Computed properties of In8P7As (R3)

This crystal was built from Ga8P7As (R3; itself made from GaP by substitution) by replacing Ga by In.

Structure relaxed by PBEsol in the program VASP. Relaxed separately: the machine-learned potential MACE-MPA-0 and PBE (GPAW).

Computing times, on virtual CPUs of a shared server
Method | k-points | One run
PBEsol (VASP) | 4×4×4 | not given
PBE (GPAW) | 4×4×4 | 2.5 min on 6 CPUs
r2SCAN+D3(BJ) (GPAW) | 4×4×4 | 10 min on 8 CPUs
MACE-MPA-0 | n/a | under 1 s on 1 CPU
One run is the wall time to compute the 16-atom cell from scratch, at fixed geometry with those k-points, plus any analysis of its bands, orbitals and charges, which differs between methods.

The formation energy's elemental references include orthorhombic P.

Trigonal, R3 (No. 146, hexagonal axes), with a = 10.193 Å, c = 12.455 Å
P 9b (0.3128, 0.4084, 0.0465), 9b (0.0760, 0.4254, 0.2863), 3a (0, 0, 0.1382)
In 9b (0.0417, 0.2710, 0.1127), 3a (0, 0, 0.6573), 9b (0.6202, 0.0530, 0.2201), 3a (0, 0, 0.3414)
As 3a (0, 0, 0.8666)

At 0 K, MACE-MPA-0 finds no imaginary vibration at the zone centre.

Method | Formation energy (eV/atom) | Volume per atom (Å³) | Bulk modulus (GPa)
PBEsol | −0.096 | 23.34 | n/a
MACE-MPA-0 | −0.089 | 24.81 | 55
PBE | −0.125 | 24.38 | n/a

The hybrid HSE06@PBE in the program GPAW has no result, as it needs a gap in the underlying bands, and they have none.